Relaxed structures: Ca4Cu3Zn

One point defect at a time was put into Ca4Cu3Zn: Zn vacancy; Cu interstitial; C interstitial. The perfect cell has 32 atoms. Its lattice was held, and the atoms relaxed.

Ca4Cu3Zn (Pmm2), relaxed in PBEsol:
{"group": "Pmm2", "cell": {"a": 4.152, "b": 4.207, "c": 10.732}, "sites": [["Ca", "1a", 0, 0, 0.2934], ["Ca", "1b", 0, 0.5, 0.9998], ["Ca", "1c", 0.5, 0, 0.7826], ["Ca", "1d", 0.5, 0.5, 0.5046], ["Cu", "1a", 0, 0, 0.586], ["Cu", "1b", 0, 0.5, 0.7025], ["Cu", "1d", 0.5, 0.5, 0.2072], ["Zn", "1c", 0.5, 0, 0.0848]]}

A neutral Zn vacancy in Ca4Cu3Zn (Pmm2), 32-atom cell, relaxed in r2SCAN:
{"group": "Fmm2", "cell": {"a": 8.491, "b": 16.943, "c": 21.601}, "sites": [["Ca", "4a", 0, 0, 0.4867], ["Ca", "4a", 0, 0, 0.9837], ["Ca", "8b", 0.25, 0.25, 0.1238], ["Ca", "8c", 0, 0.1191, 0.2306], ["Ca", "8c", 0, 0.1248, 0.7286], ["Ca", "8c", 0, 0.2496, 0.9833], ["Ca", "8d", 0.2496, 0, 0.1226], ["Ca", "16e", 0.249, 0.123, 0.3739], ["Cu", "8b", 0.25, 0.25, 0.2728], ["Cu", "8c", 0, 0.1255, 0.0813], ["Cu", "8c", 0, 0.1261, 0.5812], ["Cu", "8d", 0.2392, 0, 0.7683], ["Cu", "16e", 0.2495, 0.1251, 0.5245], ["Zn", "4a", 0, 0, 0.8332], ["Zn", "8c", 0, 0.2495, 0.3317]]}

A neutral Zn vacancy in Ca4Cu3Zn (Pmm2), 32-atom cell, relaxed in PBEsol:
{"group": "Fmm2", "cell": {"a": 8.413, "b": 16.606, "c": 21.464}, "sites": [["Ca", "4a", 0, 0, 0.4869], ["Ca", "4a", 0, 0, 0.9836], ["Ca", "8b", 0.25, 0.25, 0.1236], ["Ca", "8c", 0, 0.12, 0.2305], ["Ca", "8c", 0, 0.1248, 0.7286], ["Ca", "8c", 0, 0.2492, 0.9833], ["Ca", "8d", 0.2496, 0, 0.1226], ["Ca", "16e", 0.2472, 0.1229, 0.3739], ["Cu", "8b", 0.25, 0.25, 0.272], ["Cu", "8c", 0, 0.1252, 0.0823], ["Cu", "8c", 0, 0.1261, 0.5822], ["Cu", "8d", 0.2415, 0, 0.7682], ["Cu", "16e", 0.2494, 0.1249, 0.5234], ["Zn", "4a", 0, 0, 0.8337], ["Zn", "8c", 0, 0.2494, 0.8326]]}

A neutral Cu interstitial in Ca4Cu3Zn (Pmm2), 32-atom cell, relaxed in r2SCAN:
{"group": "Fmm2", "cell": {"a": 8.491, "b": 16.943, "c": 21.601}, "sites": [["Ca", "4a", 0, 0, 0.1021], ["Ca", "4a", 0, 0, 0.6022], ["Ca", "8b", 0.25, 0.25, 0.2457], ["Ca", "8c", 0, 0.1253, 0.3579], ["Ca", "8c", 0, 0.1497, 0.8584], ["Ca", "8c", 0, 0.2468, 0.6025], ["Ca", "8d", 0.244, 0, 0.2477], ["Ca", "16e", 0.2468, 0.121, 0.9973], ["Cu", "4a", 0, 0, 0.4515], ["Cu", "4a", 0, 0, 0.8332], ["Cu", "4a", 0, 0, 0.9489], ["Cu", "8b", 0.25, 0.25, 0.4053], ["Cu", "8c", 0, 0.2438, 0.4614], ["Cu", "8d", 0.2481, 0, 0.8927], ["Cu", "16e", 0.2492, 0.1237, 0.6458], ["Zn", "8c", 0, 0.1228, 0.709], ["Zn", "8c", 0, 0.1263, 0.2048]]}

A neutral Cu interstitial in Ca4Cu3Zn (Pmm2), 32-atom cell, relaxed in PBEsol:
{"group": "Fmm2", "cell": {"a": 8.413, "b": 16.606, "c": 21.464}, "sites": [["Ca", "4a", 0, 0, 0.1014], ["Ca", "4a", 0, 0, 0.6028], ["Ca", "8b", 0.25, 0.25, 0.2476], ["Ca", "8c", 0, 0.1266, 0.3584], ["Ca", "8c", 0, 0.1466, 0.8612], ["Ca", "8c", 0, 0.2444, 0.6043], ["Ca", "8d", 0.2302, 0, 0.2465], ["Ca", "16e", 0.247, 0.1208, 0.9974], ["Cu", "4a", 0, 0, 0.4511], ["Cu", "4a", 0, 0, 0.8184], ["Cu", "4a", 0, 0, 0.9464], ["Cu", "8b", 0.25, 0.25, 0.4047], ["Cu", "8c", 0, 0.2438, 0.4633], ["Cu", "8d", 0.2459, 0, 0.8893], ["Cu", "16e", 0.2478, 0.1239, 0.6457], ["Zn", "8c", 0, 0.1163, 0.7145], ["Zn", "8c", 0, 0.129, 0.2047]]}

A neutral C interstitial in Ca4Cu3Zn (Pmm2), 32-atom cell, relaxed in r2SCAN:
{"group": "Fmm2", "cell": {"a": 8.491, "b": 16.943, "c": 21.601}, "sites": [["C", "4a", 0, 0, 0.7505], ["Ca", "4a", 0, 0, 0.4857], ["Ca", "4a", 0, 0, 0.9897], ["Ca", "8b", 0.25, 0.25, 0.1226], ["Ca", "8c", 0, 0.1238, 0.23], ["Ca", "8c", 0, 0.139, 0.7277], ["Ca", "8c", 0, 0.2489, 0.9849], ["Ca", "8d", 0.2319, 0, 0.6304], ["Ca", "16e", 0.2491, 0.1211, 0.3776], ["Cu", "8b", 0.25, 0.25, 0.2779], ["Cu", "8c", 0, 0.1244, 0.0854], ["Cu", "8c", 0, 0.1281, 0.5811], ["Cu", "8d", 0.2272, 0, 0.7696], ["Cu", "16e", 0.2491, 0.1233, 0.0283], ["Zn", "4a", 0, 0, 0.3241], ["Zn", "4a", 0, 0, 0.8444], ["Zn", "8c", 0, 0.2469, 0.3368]]}

A neutral C interstitial in Ca4Cu3Zn (Pmm2), 32-atom cell, relaxed in PBEsol:
{"group": "Fmm2", "cell": {"a": 8.413, "b": 16.606, "c": 21.464}, "sites": [["C", "4a", 0, 0, 0.7498], ["Ca", "4a", 0, 0, 0.4856], ["Ca", "4a", 0, 0, 0.9893], ["Ca", "8b", 0.25, 0.25, 0.1225], ["Ca", "8c", 0, 0.1238, 0.2302], ["Ca", "8c", 0, 0.14, 0.7274], ["Ca", "8c", 0, 0.249, 0.9853], ["Ca", "8d", 0.2323, 0, 0.6302], ["Ca", "16e", 0.2497, 0.1217, 0.3778], ["Cu", "8b", 0.25, 0.25, 0.2769], ["Cu", "8c", 0, 0.1237, 0.0864], ["Cu", "8c", 0, 0.128, 0.5821], ["Cu", "8d", 0.228, 0, 0.7697], ["Cu", "16e", 0.249, 0.1231, 0.0272], ["Zn", "4a", 0, 0, 0.3252], ["Zn", "4a", 0, 0, 0.8445], ["Zn", "8c", 0, 0.2469, 0.3377]]}
